Relaxed structures: Ti2NbWCo8

One point defect at a time was put into Ti2NbWCo8: Ti vacancy (next to 12 Co, 2 Ti and 2 W); Ti vacancy (next to 12 Co, 2 Nb and 2 Ti). The perfect cell has 24 atoms. Its lattice was held, and the atoms relaxed.

A neutral Ti vacancy (next to 12 Co, 2 Ti and 2 W) in Ti2NbWCo8 (Pmm2), 24-atom cell, spin-polarized, relaxed in PBEsol (VASP):
{"group": "Fmm2", "cell": {"a": 9.284, "b": 9.285, "c": 13.142}, "sites": [["Co", "8c", 0, 0.1225, 0.3119], ["Co", "8c", 0, 0.1304, 0.8067], ["Co", "8d", 0.1231, 0, 0.6859], ["Co", "8d", 0.1252, 0, 0.1866], ["Co", "16e", 0.123, 0.2459, 0.4377], ["Co", "16e", 0.2487, 0.126, 0.5642], ["Nb", "8b", 0.25, 0.25, 0.2511], ["Ti", "4a", 0, 0, 0.4994], ["Ti", "8d", 0.222, 0, 0.8899], ["W", "8c", 0, 0.2324, 0.114]]}

A neutral Ti vacancy (next to 12 Co, 2 Nb and 2 Ti) in Ti2NbWCo8 (Pmm2), 24-atom cell, spin-polarized, relaxed in PBEsol (VASP):
{"group": "Fmm2", "cell": {"a": 9.284, "b": 9.285, "c": 13.142}, "sites": [["Co", "8c", 0, 0.1239, 0.8135], ["Co", "8c", 0, 0.1313, 0.3181], ["Co", "8d", 0.1247, 0, 0.4362], ["Co", "8d", 0.1311, 0, 0.9323], ["Co", "16e", 0.126, 0.2449, 0.69], ["Co", "16e", 0.2462, 0.1254, 0.5605], ["Nb", "8c", 0, 0.2293, 0.01], ["Ti", "4a", 0, 0, 0.6269], ["Ti", "8d", 0.2254, 0, 0.2391], ["W", "8b", 0.25, 0.25, 0.3726]]}
